Relaxed structures: Fe11Co5

One point defect at a time was put into Fe11Co5: Fe vacancy (site 1 of 4); Fe vacancy (site 3 of 4). The perfect cell has 32 atoms. Its lattice was held, and the atoms relaxed.

A neutral Fe vacancy (site 1 of 4) in Fe11Co5 (P4/mmm), 32-atom cell, spin-polarized, relaxed in r2SCAN:
{"group": "I4/mmm", "cell": {"a": 8.04, "c": 11.323}, "sites": [["Co", "4d", 0, 0.5, 0.25], ["Co", "8f", 0.25, 0.25, 0.25], ["Co", "8h", 0.2487, 0.2487, 0.5], ["Fe", "2b", 0, 0, 0.5], ["Fe", "4c", 0, 0.5, 0], ["Fe", "4e", 0, 0, 0.2529], ["Fe", "16n", 0, 0.243, 0.1213], ["Fe", "16n", 0, 0.2529, 0.3737]]}

A neutral Fe vacancy (site 1 of 4) in Fe11Co5 (P4/mmm), 32-atom cell, spin-polarized, relaxed in PBEsol:
{"group": "I4/mmm", "cell": {"a": 7.934, "c": 11.191}, "sites": [["Co", "4d", 0, 0.5, 0.25], ["Co", "8f", 0.25, 0.25, 0.25], ["Co", "8h", 0.2487, 0.2487, 0.5], ["Fe", "2b", 0, 0, 0.5], ["Fe", "4c", 0, 0.5, 0], ["Fe", "4e", 0, 0, 0.2515], ["Fe", "16n", 0, 0.2432, 0.1214], ["Fe", "16n", 0, 0.251, 0.3744]]}

A neutral Fe vacancy (site 3 of 4) in Fe11Co5 (P4/mmm), 32-atom cell, spin-polarized, relaxed in r2SCAN:
{"group": "I4/mmm", "cell": {"a": 8.04, "c": 11.323}, "sites": [["Co", "4e", 0, 0, 0.2518], ["Co", "8f", 0.25, 0.25, 0.25], ["Co", "8h", 0.2486, 0.2486, 0.5], ["Fe", "2b", 0, 0, 0.5], ["Fe", "4c", 0, 0.5, 0], ["Fe", "4d", 0, 0.5, 0.25], ["Fe", "16n", 0, 0.2406, 0.1211], ["Fe", "16n", 0, 0.2499, 0.3739]]}

A neutral Fe vacancy (site 3 of 4) in Fe11Co5 (P4/mmm), 32-atom cell, spin-polarized, relaxed in PBEsol:
{"group": "I4/mmm", "cell": {"a": 7.934, "c": 11.191}, "sites": [["Co", "4e", 0, 0, 0.2515], ["Co", "8f", 0.25, 0.25, 0.25], ["Co", "8h", 0.2486, 0.2486, 0.5], ["Fe", "2b", 0, 0, 0.5], ["Fe", "4c", 0, 0.5, 0], ["Fe", "4d", 0, 0.5, 0.25], ["Fe", "16n", 0, 0.2428, 0.1214], ["Fe", "16n", 0, 0.2506, 0.3744]]}
